Relaxed structures: PbTe

One point defect at a time was put into PbTe: Pb vacancy; Cu interstitial. The perfect cell has 32 atoms. Its lattice was held, and the atoms relaxed.

A neutral Pb vacancy in PbTe (Fm-3m), 32-atom cell, spin-polarized, relaxed in PBE (VASP):
{"group": "Im-3m", "cell": {"a": 13.134}, "sites": [["Pb", "6b", 0, 0, 0.5], ["Pb", "24h", 0, 0.2478, 0.2478], ["Te", "8c", 0.25, 0.25, 0.25], ["Te", "12d", 0, 0.25, 0.5], ["Te", "12e", 0, 0, 0.2521]]}

A neutral Cu interstitial in PbTe (Fm-3m), 32-atom cell, relaxed in PBE (VASP):
{"group": "I-43m", "cell": {"a": 13.134}, "sites": [["Cu", "2a", 0, 0, 0], ["Pb", "8c", 0.1358, 0.1358, 0.8642], ["Pb", "24g", 0.1222, 0.1222, 0.3719], ["Te", "8c", 0.1198, 0.1198, 0.1198], ["Te", "24g", 0.1196, 0.3731, 0.3731]]}
